Cubic PtZnIn from first principles

The starting structure is a calculated one from the Alexandria database (agm002324770).

Our DFT code relaxed the cell in r2SCAN, with our DFT code's soft PAW datasets, plane waves to 500 eV, Gaussian smearing of 0.1 eV. A copy was also relaxed with the hybrid HSE06 (our DFT code).

Computing times, on virtual CPUs of a shared AMD EPYC server
Method | k-points | One run
r2SCAN (our DFT code) | 10×10×10 | 21 s on 1 CPU
SCAN (GPAW) | 10×10×10 | not given
HSE06 (our DFT code) | 8×8×8 | 46 s on 2 CPUs
One run is the wall time to compute the 3-atom cell from scratch, at fixed geometry with those k-points, plus any analysis of its bands, orbitals and charges, which differs between methods.

The plasma energy is the unscreened one, from the bands' slopes on the Fermi surface, which was sampled on a fine grid of its own, and not on the k-mesh. It is not the plasmon's energy, which is shifted by transitions between bands. Among metals that have been measured, Drude fits to optical data mostly come within 10% of such values for simple and noble metals. They are up to about 40% lower for transition metals and their compounds, and lower still for strongly correlated ones. Spin-orbit coupling can matter with Pt: in tests on metals with 5d elements, it lowered the plasma energy by 5% typically and 17% at most. The resistivity is only the part that phonons cause in a perfect, ordered crystal, by the Boltzmann equation with harmonic phonons and no thermal expansion. ABINIT's is scaled to our DFT code's PBEsol plasma energy. In tests, half of 74 compounds measured 1.1 to 2 times r2SCAN's value, or 1.2 to 2.1 times PBEsol's, in part from their defects. A quarter measured more, carbides often several times as much, and a few about a third less than was computed. Spin-orbit coupling is left out, and can matter with Pt: in tests with Ta, W, Re, Ir and Pt, leaving it out put the resistivity 4 to 36% low. HSE06 tends to make a metal's bands too wide and its moments too large, so a GGA is often nearer to measurement.

The crystal is cubic (F-43m). Its primitive cell in extended XYZ format, in Å:
3
Lattice="0 3.0864 3.0864 3.0864 0 3.0864 3.0864 3.0864 0" pbc="T T T"
Zn 4.63 4.63 4.63
In 1.543 1.543 1.543
Pt 0 0 0

Method | Formation energy (eV/atom) | Volume per atom (Å³) | Resistivity from phonons at 300 K (mean over directions), in μΩ cm | Drude plasma energy (mean over directions), in eV
r2SCAN | −0.485 | 19.60 | 7.32 | 7.96
HSE06 | −0.502 | 19.92 | n/a | n/a

It has no band gap in r2SCAN, and the states at the Fermi level are mainly In p and Pt d. It has none in HSE06 either. SG4 in the program VASP disagrees on the formation energy, giving −0.329 eV/atom. The machine-learned potential PET-OMAD-S disagrees on the formation energy, giving −0.351 eV/atom.

At 0 K, r2SCAN finds no imaginary vibration in a supercell of 192 atoms.